Relaxed structures: TiIrCoGe

One point defect at a time was put into TiIrCoGe: Ge-on-Co antisite; Ti-on-Ge antisite. The perfect cell has 32 atoms. Its lattice was held, and the atoms relaxed.

TiIrCoGe (I-4m2), relaxed in PBEsol (our DFT code):
{"group": "I-4m2", "cell": {"a": 3.847, "c": 7.093}, "sites": [["Co", "2c", 0, 0.5, 0.25], ["Ge", "2b", 0, 0, 0.5], ["Ir", "2d", 0, 0.5, 0.75], ["Ti", "2a", 0, 0, 0]]}

TiIrCoGe (I-4m2), relaxed in vdW-DF3-opt2 (Quantum ESPRESSO):
{"group": "I-4m2", "cell": {"a": 3.863, "c": 7.131}, "sites": [["Co", "2c", 0, 0.5, 0.25], ["Ge", "2b", 0, 0, 0.5], ["Ir", "2d", 0, 0.5, 0.75], ["Ti", "2a", 0, 0, 0]]}

TiIrCoGe (I-4m2), relaxed in r2SCAN+rVV10 (our DFT code):
{"group": "I-4m2", "cell": {"a": 3.862, "c": 7.073}, "sites": [["Co", "2c", 0, 0.5, 0.25], ["Ge", "2b", 0, 0, 0.5], ["Ir", "2d", 0, 0.5, 0.75], ["Ti", "2a", 0, 0, 0]]}

A neutral Ge-on-Co antisite in TiIrCoGe (I-4m2), 32-atom cell, relaxed in r2SCAN (our DFT code):
{"group": "I-4m2", "cell": {"a": 7.746, "c": 14.181}, "sites": [["Co", "2d", 0, 0.5, 0.75], ["Co", "4e", 0, 0, 0.252], ["Co", "8g", 0.249, 0.249, 0], ["Ge", "2c", 0, 0.5, 0.25], ["Ge", "8i", 0, 0.2393, 0.3814], ["Ge", "8i", 0, 0.2492, 0.8768], ["Ir", "2a", 0, 0, 0], ["Ir", "2b", 0, 0, 0.5], ["Ir", "4f", 0, 0.5, 0.0027], ["Ir", "8h", 0.2472, 0.2528, 0.75], ["Ti", "8i", 0, 0.2479, 0.1252], ["Ti", "8i", 0, 0.2572, 0.6252]]}

A neutral Ge-on-Co antisite in TiIrCoGe (I-4m2), 32-atom cell, relaxed in PBEsol (our DFT code):
{"group": "I-4m2", "cell": {"a": 7.694, "c": 14.186}, "sites": [["Co", "2b", 0, 0, 0.5], ["Co", "4f", 0, 0.5, 0.0025], ["Co", "8h", 0.249, 0.251, 0.75], ["Ge", "2a", 0, 0, 0], ["Ge", "8i", 0, 0.2516, 0.6265], ["Ge", "8i", 0, 0.2599, 0.1314], ["Ir", "2c", 0, 0.5, 0.25], ["Ir", "2d", 0, 0.5, 0.75], ["Ir", "4e", 0, 0, 0.2487], ["Ir", "8g", 0.2478, 0.2478, 0.5], ["Ti", "8i", 0, 0.2429, 0.3752], ["Ti", "8i", 0, 0.2512, 0.8747]]}

A neutral Ge-on-Co antisite in TiIrCoGe (I-4m2), 32-atom cell, relaxed in vdW-DF3-opt2 (Quantum ESPRESSO):
{"group": "I-4m2", "cell": {"a": 7.726, "c": 14.262}, "sites": [["Co", "2d", 0, 0.5, 0.75], ["Co", "4e", 0, 0, 0.2531], ["Co", "8g", 0.2489, 0.2489, 0], ["Ge", "2c", 0, 0.5, 0.25], ["Ge", "8i", 0, 0.2386, 0.3809], ["Ge", "8i", 0, 0.2495, 0.8774], ["Ir", "2a", 0, 0, 0], ["Ir", "2b", 0, 0, 0.5], ["Ir", "4f", 0, 0.5, 0.0043], ["Ir", "8h", 0.2468, 0.2532, 0.75], ["Ti", "8i", 0, 0.2469, 0.1257], ["Ti", "8i", 0, 0.2584, 0.6246]]}

A neutral Ge-on-Co antisite in TiIrCoGe (I-4m2), 32-atom cell, relaxed in r2SCAN+rVV10 (our DFT code):
{"group": "I-4m2", "cell": {"a": 7.723, "c": 14.145}, "sites": [["Co", "2d", 0, 0.5, 0.75], ["Co", "4e", 0, 0, 0.2523], ["Co", "8g", 0.2491, 0.2491, 0], ["Ge", "2c", 0, 0.5, 0.25], ["Ge", "8i", 0, 0.2397, 0.3813], ["Ge", "8i", 0, 0.2491, 0.8767], ["Ir", "2a", 0, 0, 0], ["Ir", "2b", 0, 0, 0.5], ["Ir", "4f", 0, 0.5, 0.0024], ["Ir", "8h", 0.2474, 0.2526, 0.75], ["Ti", "8i", 0, 0.248, 0.1251], ["Ti", "8i", 0, 0.257, 0.6251]]}

A neutral Ti-on-Ge antisite in TiIrCoGe (I-4m2), 32-atom cell, spin-polarized, relaxed in r2SCAN (our DFT code):
{"group": "I-4m2", "cell": {"a": 7.746, "c": 14.181}, "sites": [["Co", "8i", 0, 0.2499, 0.3736], ["Co", "8i", 0, 0.2505, 0.8688], ["Ge", "2a", 0, 0, 0], ["Ge", "4f", 0, 0.5, 0.0024], ["Ge", "8h", 0.2491, 0.2509, 0.75], ["Ir", "8i", 0, 0.2474, 0.1273], ["Ir", "8i", 0, 0.2497, 0.6215], ["Ti", "2b", 0, 0, 0.5], ["Ti", "2c", 0, 0.5, 0.25], ["Ti", "2d", 0, 0.5, 0.75], ["Ti", "4e", 0, 0, 0.255], ["Ti", "8g", 0.2443, 0.2443, 0]]}

A neutral Ti-on-Ge antisite in TiIrCoGe (I-4m2), 32-atom cell, spin-polarized, relaxed in PBEsol (our DFT code):
{"group": "I-4m2", "cell": {"a": 7.694, "c": 14.186}, "sites": [["Co", "8i", 0, 0.2502, 0.3723], ["Co", "8i", 0, 0.2507, 0.8683], ["Ge", "2a", 0, 0, 0], ["Ge", "4f", 0, 0.5, 0.0023], ["Ge", "8h", 0.2492, 0.2508, 0.75], ["Ir", "8i", 0, 0.2475, 0.1269], ["Ir", "8i", 0, 0.2493, 0.6212], ["Ti", "2b", 0, 0, 0.5], ["Ti", "2c", 0, 0.5, 0.25], ["Ti", "2d", 0, 0.5, 0.75], ["Ti", "4e", 0, 0, 0.2546], ["Ti", "8g", 0.2447, 0.2447, 0]]}

A neutral Ti-on-Ge antisite in TiIrCoGe (I-4m2), 32-atom cell, spin-polarized, relaxed in r2SCAN+rVV10 (our DFT code):
{"group": "I-4m2", "cell": {"a": 7.723, "c": 14.145}, "sites": [["Co", "8i", 0, 0.2501, 0.3733], ["Co", "8i", 0, 0.2506, 0.8691], ["Ge", "2a", 0, 0, 0], ["Ge", "4f", 0, 0.5, 0.0021], ["Ge", "8h", 0.2492, 0.2508, 0.75], ["Ir", "8i", 0, 0.2476, 0.1272], ["Ir", "8i", 0, 0.2496, 0.622], ["Ti", "2b", 0, 0, 0.5], ["Ti", "2c", 0, 0.5, 0.25], ["Ti", "2d", 0, 0.5, 0.75], ["Ti", "4e", 0, 0, 0.2545], ["Ti", "8g", 0.2448, 0.2448, 0]]}
